Relaxed structures: CrSi2

In CrSi2, one Cr atom in 9 was replaced by V, Ta or Re. All runs used one cell of 27 atoms, in which the atoms and the lattice relaxed.

V substituting for Cr in CrSi2 (I4/mmm), 1 in 9, relaxed in PBEsol:
{"group": "I4/mmm", "cell": {"a": 9.173, "c": 7.512}, "sites": [["Cr", "8h", 0.1669, 0.1669, 0.5], ["Cr", "8i", 0, 0.3346, 0], ["Si", "4e", 0, 0, 0.3367], ["Si", "16m", 0.1673, 0.1673, 0.1634], ["Si", "16n", 0, 0.3333, 0.3371], ["V", "2a", 0, 0, 0]]}

Ta substituting for Cr in CrSi2 (I4/mmm), 1 in 9, relaxed in PBEsol:
{"group": "I4/mmm", "cell": {"a": 9.242, "c": 7.564}, "sites": [["Cr", "8h", 0.1673, 0.1673, 0.5], ["Cr", "8i", 0, 0.3353, 0], ["Si", "4e", 0, 0, 0.3406], ["Si", "16m", 0.1702, 0.1702, 0.1655], ["Si", "16n", 0, 0.3337, 0.3375], ["Ta", "2a", 0, 0, 0]]}

Re substituting for Cr in CrSi2 (I4/mmm), 1 in 9, relaxed in PBEsol:
{"group": "I4/mmm", "cell": {"a": 9.213, "c": 7.494}, "sites": [["Cr", "8h", 0.1667, 0.1667, 0.5], ["Cr", "8i", 0, 0.3324, 0], ["Re", "2a", 0, 0, 0], ["Si", "4e", 0, 0, 0.3407], ["Si", "16m", 0.1695, 0.1695, 0.165], ["Si", "16n", 0, 0.3336, 0.3371]]}
